Relaxed structures: LuOI

In LuOI, one I atom in 8 was replaced by S, Br or Te. All runs used one cell of 24 atoms, in which the atoms and the lattice relaxed.

S substituting for I in LuOI (P4/nmm), 1 in 8, spin-polarized, relaxed in PBE+D3(BJ) (VASP):
{"group": "I4mm", "cell": {"a": 7.674, "c": 17.976}, "sites": [["I", "2a", 0, 0, 0.5835], ["I", "4b", 0, 0.5, 0.0831], ["I", "8c", 0.2479, 0.2479, 0.9143], ["Lu", "2a", 0, 0, 0.311], ["Lu", "2a", 0, 0, 0.8059], ["Lu", "4b", 0, 0.5, 0.3093], ["Lu", "8c", 0.2463, 0.2463, 0.1873], ["O", "8d", 0, 0.2498, 0.251], ["O", "8d", 0, 0.2517, 0.7471], ["S", "2a", 0, 0, 0.1161]]}

Br substituting for I in LuOI (P4/nmm), 1 in 8, relaxed in PBE+D3(BJ) (VASP):
{"group": "I4mm", "cell": {"a": 7.685, "c": 18.06}, "sites": [["Br", "2a", 0, 0, 0.0982], ["I", "2a", 0, 0, 0.5856], ["I", "4b", 0, 0.5, 0.0851], ["I", "8c", 0.2492, 0.2492, 0.9137], ["Lu", "2a", 0, 0, 0.31], ["Lu", "2a", 0, 0, 0.809], ["Lu", "4b", 0, 0.5, 0.3098], ["Lu", "8c", 0.2491, 0.2491, 0.1893], ["O", "8d", 0, 0.2501, 0.2499], ["O", "8d", 0, 0.2503, 0.749]]}

Te substituting for I in LuOI (P4/nmm), 1 in 8, spin-polarized, relaxed in PBE+D3(BJ) (VASP):
{"group": "I4mm", "cell": {"a": 7.664, "c": 18.25}, "sites": [["I", "2a", 0, 0, 0.5875], ["I", "4b", 0, 0.5, 0.085], ["I", "8c", 0.2499, 0.2499, 0.4131], ["Lu", "2a", 0, 0, 0.3105], ["Lu", "2a", 0, 0, 0.8092], ["Lu", "4b", 0, 0.5, 0.3106], ["Lu", "8c", 0.2483, 0.2483, 0.1909], ["O", "8d", 0, 0.2504, 0.251], ["O", "8d", 0, 0.2508, 0.7499], ["Te", "2a", 0, 0, 0.082]]}
